Relaxed structures: CaMgAgLa

In CaMgAgLa, every La atom was replaced by Y or Eu. Each began in the structure of CaMgAgLa, and the atoms and the lattice relaxed within its symmetry.

CaMgAgLa (F-43m), relaxed in PBEsol (our DFT code):
{"group": "F-43m", "cell": {"a": 7.587}, "sites": [["Ag", "4d", 0.25, 0.25, 0.75], ["Ca", "4b", 0, 0, 0.5], ["La", "4a", 0, 0, 0], ["Mg", "4c", 0.25, 0.25, 0.25]]}

CaMgAgLa (F-43m), relaxed in SOGGA (VASP):
{"group": "F-43m", "cell": {"a": 7.572}, "sites": [["Ag", "4c", 0.25, 0.25, 0.25], ["Ca", "4a", 0, 0, 0], ["La", "4b", 0, 0, 0.5], ["Mg", "4d", 0.25, 0.25, 0.75]]}

CaMgAgLa (F-43m), relaxed in HSE06 (our DFT code):
{"group": "F-43m", "cell": {"a": 7.75}, "sites": [["Ag", "4c", 0.25, 0.25, 0.25], ["Ca", "4a", 0, 0, 0], ["La", "4b", 0, 0, 0.5], ["Mg", "4d", 0.25, 0.25, 0.75]]}

CaMgAgY (F-43m), relaxed in HSE06 (our DFT code):
{"group": "F-43m", "cell": {"a": 7.542}, "sites": [["Ag", "4c", 0.25, 0.25, 0.25], ["Ca", "4a", 0, 0, 0], ["Mg", "4d", 0.25, 0.25, 0.75], ["Y", "4b", 0, 0, 0.5]]}

CaMgAgEu (F-43m), spin-polarized, not the ground state, relaxed in SOGGA (VASP):
{"group": "F-43m", "cell": {"a": 7.555}, "sites": [["Ag", "4c", 0.25, 0.25, 0.25], ["Ca", "4a", 0, 0, 0], ["Eu", "4b", 0, 0, 0.5], ["Mg", "4d", 0.25, 0.25, 0.75]]}

CaMgAgEu (F-43m), spin-polarized, not the ground state, relaxed in r2SCAN (our DFT code):
{"group": "F-43m", "cell": {"a": 7.718}, "sites": [["Ag", "4c", 0.25, 0.25, 0.25], ["Ca", "4a", 0, 0, 0], ["Eu", "4b", 0, 0, 0.5], ["Mg", "4d", 0.25, 0.25, 0.75]]}

CaMgAgEu (F-43m), spin-polarized, not the ground state, relaxed in HSE06 (our DFT code):
{"group": "F-43m", "cell": {"a": 7.879}, "sites": [["Ag", "4c", 0.25, 0.25, 0.25], ["Ca", "4a", 0, 0, 0], ["Eu", "4b", 0, 0, 0.5], ["Mg", "4d", 0.25, 0.25, 0.75]]}
